Relaxed structures: In3GaAl2N6

In In3GaAl2N6, every In atom was replaced by Sc or Y. Each began in the structure of In3GaAl2N6, and the atoms and the lattice relaxed within its symmetry.

In3GaAl2N6 (P3m1), relaxed in LDA (Quantum ESPRESSO):
{"group": "P3m1", "cell": {"a": 3.292, "c": 16.245}, "sites": [["Al", "1c", "2/3", "1/3", 0.0051], ["Al", "1c", "2/3", "1/3", 0.6734], ["Ga", "1a", 0, 0, 0.1574], ["In", "1a", 0, 0, 0.5077], ["In", "1a", 0, 0, 0.8392], ["In", "1c", "2/3", "1/3", 0.3257], ["N", "1a", 0, 0, 0.2749], ["N", "1a", 0, 0, 0.6406], ["N", "1a", 0, 0, 0.9719], ["N", "1c", "2/3", "1/3", 0.1204], ["N", "1c", "2/3", "1/3", 0.4559], ["N", "1c", "2/3", "1/3", 0.7877]]}

In3GaAl2N6 (P3m1), relaxed in r2SCAN+SOC (our DFT code):
{"group": "P3m1", "cell": {"a": 3.326, "c": 16.406}, "sites": [["Al", "1c", "2/3", "1/3", 0.0055], ["Al", "1c", "2/3", "1/3", 0.674], ["Ga", "1a", 0, 0, 0.1571], ["In", "1a", 0, 0, 0.5078], ["In", "1a", 0, 0, 0.8392], ["In", "1c", "2/3", "1/3", 0.3251], ["N", "1a", 0, 0, 0.2742], ["N", "1a", 0, 0, 0.6412], ["N", "1a", 0, 0, 0.9724], ["N", "1c", "2/3", "1/3", 0.12], ["N", "1c", "2/3", "1/3", 0.4559], ["N", "1c", "2/3", "1/3", 0.7875]]}

In3GaAl2N6 (P3m1), relaxed in SCAN+rVV10 (VASP):
{"group": "P3m1", "cell": {"a": 3.319, "c": 16.372}, "sites": [["Al", "1c", "2/3", "1/3", 0.0055], ["Al", "1c", "2/3", "1/3", 0.6735], ["Ga", "1a", 0, 0, 0.1572], ["In", "1a", 0, 0, 0.508], ["In", "1a", 0, 0, 0.8389], ["In", "1c", "2/3", "1/3", 0.3256], ["N", "1a", 0, 0, 0.2745], ["N", "1a", 0, 0, 0.6411], ["N", "1a", 0, 0, 0.9724], ["N", "1c", "2/3", "1/3", 0.12], ["N", "1c", "2/3", "1/3", 0.4562], ["N", "1c", "2/3", "1/3", 0.787]]}

In3GaAl2N6 (P3m1), relaxed in M06-SX (VASP):
{"group": "P3m1", "cell": {"a": 3.31, "c": 16.345}, "sites": [["Al", "1c", "2/3", "1/3", 0.0055], ["Al", "1c", "2/3", "1/3", 0.6741], ["Ga", "1a", 0, 0, 0.1573], ["In", "1a", 0, 0, 0.5082], ["In", "1a", 0, 0, 0.8394], ["In", "1c", "2/3", "1/3", 0.3252], ["N", "1a", 0, 0, 0.2741], ["N", "1a", 0, 0, 0.6411], ["N", "1a", 0, 0, 0.9722], ["N", "1c", "2/3", "1/3", 0.1198], ["N", "1c", "2/3", "1/3", 0.4558], ["N", "1c", "2/3", "1/3", 0.7874]]}

Sc3GaAl2N6 (P3m1), relaxed in HSE06 (our DFT code):
{"group": "P3m1", "cell": {"a": 3.32, "c": 15.703}, "sites": [["Al", "1c", "2/3", "1/3", 0.0023], ["Al", "1c", "2/3", "1/3", 0.6726], ["Ga", "1a", 0, 0, 0.1584], ["N", "1a", 0, 0, 0.2827], ["N", "1a", 0, 0, 0.64], ["N", "1a", 0, 0, 0.9691], ["N", "1c", "2/3", "1/3", 0.1231], ["N", "1c", "2/3", "1/3", 0.4594], ["N", "1c", "2/3", "1/3", 0.7916], ["Sc", "1a", 0, 0, 0.5038], ["Sc", "1a", 0, 0, 0.8327], ["Sc", "1c", "2/3", "1/3", 0.3243]]}

Sc3GaAl2N6 (P3m1), relaxed in PBEsol (our DFT code):
{"group": "P3m1", "cell": {"a": 3.317, "c": 15.646}, "sites": [["Al", "1c", "2/3", "1/3", 0.0016], ["Al", "1c", "2/3", "1/3", 0.6718], ["Ga", "1a", 0, 0, 0.1588], ["N", "1a", 0, 0, 0.2835], ["N", "1a", 0, 0, 0.6398], ["N", "1a", 0, 0, 0.9688], ["N", "1c", "2/3", "1/3", 0.1235], ["N", "1c", "2/3", "1/3", 0.4597], ["N", "1c", "2/3", "1/3", 0.7917], ["Sc", "1a", 0, 0, 0.5037], ["Sc", "1a", 0, 0, 0.8325], ["Sc", "1c", "2/3", "1/3", 0.3247]]}

Sc3GaAl2N6 (P3m1), relaxed in r2SCAN (our DFT code):
{"group": "P3m1", "cell": {"a": 3.319, "c": 15.758}, "sites": [["Al", "1c", "2/3", "1/3", 0.0024], ["Al", "1c", "2/3", "1/3", 0.6726], ["Ga", "1a", 0, 0, 0.1585], ["N", "1a", 0, 0, 0.2822], ["N", "1a", 0, 0, 0.6402], ["N", "1a", 0, 0, 0.9694], ["N", "1c", "2/3", "1/3", 0.123], ["N", "1c", "2/3", "1/3", 0.4591], ["N", "1c", "2/3", "1/3", 0.7913], ["Sc", "1a", 0, 0, 0.504], ["Sc", "1a", 0, 0, 0.8331], ["Sc", "1c", "2/3", "1/3", 0.3243]]}

Sc3GaAl2N6 (P3m1), relaxed in r2SCAN+SOC (our DFT code):
{"group": "P3m1", "cell": {"a": 3.319, "c": 15.759}, "sites": [["Al", "1c", "2/3", "1/3", 0.0024], ["Al", "1c", "2/3", "1/3", 0.6726], ["Ga", "1a", 0, 0, 0.1585], ["N", "1a", 0, 0, 0.2821], ["N", "1a", 0, 0, 0.6402], ["N", "1a", 0, 0, 0.9694], ["N", "1c", "2/3", "1/3", 0.123], ["N", "1c", "2/3", "1/3", 0.4591], ["N", "1c", "2/3", "1/3", 0.7913], ["Sc", "1a", 0, 0, 0.504], ["Sc", "1a", 0, 0, 0.8331], ["Sc", "1c", "2/3", "1/3", 0.3243]]}

Sc3GaAl2N6 (P3m1), relaxed in SCAN+rVV10 (VASP):
{"group": "P3m1", "cell": {"a": 3.32, "c": 15.72}, "sites": [["Al", "1c", "2/3", "1/3", 0.0021], ["Al", "1c", "2/3", "1/3", 0.6728], ["Ga", "1a", 0, 0, 0.1582], ["N", "1a", 0, 0, 0.2822], ["N", "1a", 0, 0, 0.6408], ["N", "1a", 0, 0, 0.9695], ["N", "1c", "2/3", "1/3", 0.1228], ["N", "1c", "2/3", "1/3", 0.4594], ["N", "1c", "2/3", "1/3", 0.7913], ["Sc", "1a", 0, 0, 0.5041], ["Sc", "1a", 0, 0, 0.8327], ["Sc", "1c", "2/3", "1/3", 0.3243]]}

Y3GaAl2N6 (P3m1), relaxed in HSE06 (our DFT code):
{"group": "P3m1", "cell": {"a": 3.462, "c": 16.558}, "sites": [["Al", "1c", "2/3", "1/3", 0.0087], ["Al", "1c", "2/3", "1/3", 0.6781], ["Ga", "1a", 0, 0, 0.1525], ["N", "1a", 0, 0, 0.2688], ["N", "1a", 0, 0, 0.6476], ["N", "1a", 0, 0, 0.9772], ["N", "1c", "2/3", "1/3", 0.122], ["N", "1c", "2/3", "1/3", 0.4553], ["N", "1c", "2/3", "1/3", 0.7896], ["Y", "1a", 0, 0, 0.5072], ["Y", "1a", 0, 0, 0.8366], ["Y", "1c", "2/3", "1/3", 0.3163]]}

Y3GaAl2N6 (P3m1), relaxed in PBEsol (our DFT code):
{"group": "P3m1", "cell": {"a": 3.453, "c": 16.54}, "sites": [["Al", "1c", "2/3", "1/3", 0.0081], ["Al", "1c", "2/3", "1/3", 0.6773], ["Ga", "1a", 0, 0, 0.1525], ["N", "1a", 0, 0, 0.2691], ["N", "1a", 0, 0, 0.6476], ["N", "1a", 0, 0, 0.9772], ["N", "1c", "2/3", "1/3", 0.1221], ["N", "1c", "2/3", "1/3", 0.4554], ["N", "1c", "2/3", "1/3", 0.7894], ["Y", "1a", 0, 0, 0.5075], ["Y", "1a", 0, 0, 0.8368], ["Y", "1c", "2/3", "1/3", 0.3169]]}

Y3GaAl2N6 (P3m1), relaxed in r2SCAN (our DFT code):
{"group": "P3m1", "cell": {"a": 3.462, "c": 16.639}, "sites": [["Al", "1c", "2/3", "1/3", 0.0089], ["Al", "1c", "2/3", "1/3", 0.6781], ["Ga", "1a", 0, 0, 0.1524], ["N", "1a", 0, 0, 0.2681], ["N", "1a", 0, 0, 0.648], ["N", "1a", 0, 0, 0.9777], ["N", "1c", "2/3", "1/3", 0.1218], ["N", "1c", "2/3", "1/3", 0.455], ["N", "1c", "2/3", "1/3", 0.7892], ["Y", "1a", 0, 0, 0.5075], ["Y", "1a", 0, 0, 0.8371], ["Y", "1c", "2/3", "1/3", 0.3163]]}

Y3GaAl2N6 (P3m1), relaxed in LDA (Quantum ESPRESSO):
{"group": "P3m1", "cell": {"a": 3.421, "c": 16.454}, "sites": [["Al", "1c", "2/3", "1/3", 0.008], ["Al", "1c", "2/3", "1/3", 0.6773], ["Ga", "1a", 0, 0, 0.1525], ["N", "1a", 0, 0, 0.2687], ["N", "1a", 0, 0, 0.6476], ["N", "1a", 0, 0, 0.9772], ["N", "1c", "2/3", "1/3", 0.122], ["N", "1c", "2/3", "1/3", 0.4553], ["N", "1c", "2/3", "1/3", 0.7892], ["Y", "1a", 0, 0, 0.5078], ["Y", "1a", 0, 0, 0.8372], ["Y", "1c", "2/3", "1/3", 0.3172]]}

Y3GaAl2N6 (P3m1), relaxed in r2SCAN+SOC (our DFT code):
{"group": "P3m1", "cell": {"a": 3.462, "c": 16.64}, "sites": [["Al", "1c", "2/3", "1/3", 0.0089], ["Al", "1c", "2/3", "1/3", 0.6781], ["Ga", "1a", 0, 0, 0.1524], ["N", "1a", 0, 0, 0.2681], ["N", "1a", 0, 0, 0.6479], ["N", "1a", 0, 0, 0.9777], ["N", "1c", "2/3", "1/3", 0.1218], ["N", "1c", "2/3", "1/3", 0.455], ["N", "1c", "2/3", "1/3", 0.7892], ["Y", "1a", 0, 0, 0.5075], ["Y", "1a", 0, 0, 0.8371], ["Y", "1c", "2/3", "1/3", 0.3163]]}

Y3GaAl2N6 (P3m1), relaxed in SCAN+rVV10 (VASP):
{"group": "P3m1", "cell": {"a": 3.452, "c": 16.613}, "sites": [["Al", "1c", "2/3", "1/3", 0.008], ["Al", "1c", "2/3", "1/3", 0.6782], ["Ga", "1a", 0, 0, 0.1526], ["N", "1a", 0, 0, 0.2683], ["N", "1a", 0, 0, 0.6483], ["N", "1a", 0, 0, 0.9771], ["N", "1c", "2/3", "1/3", 0.121], ["N", "1c", "2/3", "1/3", 0.4554], ["N", "1c", "2/3", "1/3", 0.7891], ["Y", "1a", 0, 0, 0.5081], ["Y", "1a", 0, 0, 0.837], ["Y", "1c", "2/3", "1/3", 0.3169]]}

Y3GaAl2N6 (P3m1), relaxed in M06-SX (VASP):
{"group": "P3m1", "cell": {"a": 3.46, "c": 16.576}, "sites": [["Al", "1c", "2/3", "1/3", 0.009], ["Al", "1c", "2/3", "1/3", 0.6783], ["Ga", "1a", 0, 0, 0.1526], ["N", "1a", 0, 0, 0.2679], ["N", "1a", 0, 0, 0.6483], ["N", "1a", 0, 0, 0.9777], ["N", "1c", "2/3", "1/3", 0.1217], ["N", "1c", "2/3", "1/3", 0.4549], ["N", "1c", "2/3", "1/3", 0.7891], ["Y", "1a", 0, 0, 0.5077], ["Y", "1a", 0, 0, 0.8369], ["Y", "1c", "2/3", "1/3", 0.3159]]}

Sc3GaAl2N6 (P3m1), held on the lattice of In3GaAl2N6, relaxed in HSE06 (our DFT code):
{"group": "P3m1", "cell": {"a": 3.325, "c": 16.335}, "sites": [["Al", "1c", "2/3", "1/3", 0.0036], ["Al", "1c", "2/3", "1/3", 0.6737], ["Ga", "1a", 0, 0, 0.1592], ["N", "1a", 0, 0, 0.281], ["N", "1a", 0, 0, 0.6389], ["N", "1a", 0, 0, 0.9685], ["N", "1c", "2/3", "1/3", 0.1219], ["N", "1c", "2/3", "1/3", 0.4583], ["N", "1c", "2/3", "1/3", 0.7904], ["Sc", "1a", 0, 0, 0.5048], ["Sc", "1a", 0, 0, 0.8343], ["Sc", "1c", "2/3", "1/3", 0.3253]]}

Sc3GaAl2N6 (P3m1), held on the lattice of In3GaAl2N6, relaxed in PBEsol (our DFT code):
{"group": "P3m1", "cell": {"a": 3.324, "c": 16.385}, "sites": [["Al", "1c", "2/3", "1/3", 0.0032], ["Al", "1c", "2/3", "1/3", 0.6732], ["Ga", "1a", 0, 0, 0.1598], ["N", "1a", 0, 0, 0.2815], ["N", "1a", 0, 0, 0.6384], ["N", "1a", 0, 0, 0.9681], ["N", "1c", "2/3", "1/3", 0.1221], ["N", "1c", "2/3", "1/3", 0.4584], ["N", "1c", "2/3", "1/3", 0.7903], ["Sc", "1a", 0, 0, 0.5048], ["Sc", "1a", 0, 0, 0.8343], ["Sc", "1c", "2/3", "1/3", 0.3259]]}

Sc3GaAl2N6 (P3m1), held on the lattice of In3GaAl2N6, relaxed in r2SCAN (our DFT code):
{"group": "P3m1", "cell": {"a": 3.327, "c": 16.408}, "sites": [["Al", "1c", "2/3", "1/3", 0.0037], ["Al", "1c", "2/3", "1/3", 0.6737], ["Ga", "1a", 0, 0, 0.1593], ["N", "1a", 0, 0, 0.2805], ["N", "1a", 0, 0, 0.6392], ["N", "1a", 0, 0, 0.9688], ["N", "1c", "2/3", "1/3", 0.1218], ["N", "1c", "2/3", "1/3", 0.4581], ["N", "1c", "2/3", "1/3", 0.7901], ["Sc", "1a", 0, 0, 0.505], ["Sc", "1a", 0, 0, 0.8346], ["Sc", "1c", "2/3", "1/3", 0.3252]]}

Sc3GaAl2N6 (P3m1), held on the lattice of In3GaAl2N6, relaxed in r2SCAN+SOC (our DFT code):
{"group": "P3m1", "cell": {"a": 3.326, "c": 16.406}, "sites": [["Al", "1c", "2/3", "1/3", 0.0037], ["Al", "1c", "2/3", "1/3", 0.6737], ["Ga", "1a", 0, 0, 0.1593], ["N", "1a", 0, 0, 0.2805], ["N", "1a", 0, 0, 0.6392], ["N", "1a", 0, 0, 0.9688], ["N", "1c", "2/3", "1/3", 0.1218], ["N", "1c", "2/3", "1/3", 0.4581], ["N", "1c", "2/3", "1/3", 0.7901], ["Sc", "1a", 0, 0, 0.505], ["Sc", "1a", 0, 0, 0.8346], ["Sc", "1c", "2/3", "1/3", 0.3252]]}

Sc3GaAl2N6 (P3m1), held on the lattice of In3GaAl2N6, relaxed in SCAN+rVV10 (VASP):
{"group": "P3m1", "cell": {"a": 3.319, "c": 16.372}, "sites": [["Al", "1c", "2/3", "1/3", 0.0043], ["Al", "1c", "2/3", "1/3", 0.6737], ["Ga", "1a", 0, 0, 0.1591], ["N", "1a", 0, 0, 0.28], ["N", "1a", 0, 0, 0.6392], ["N", "1a", 0, 0, 0.9695], ["N", "1c", "2/3", "1/3", 0.1219], ["N", "1c", "2/3", "1/3", 0.4577], ["N", "1c", "2/3", "1/3", 0.7899], ["Sc", "1a", 0, 0, 0.505], ["Sc", "1a", 0, 0, 0.835], ["Sc", "1c", "2/3", "1/3", 0.3248]]}
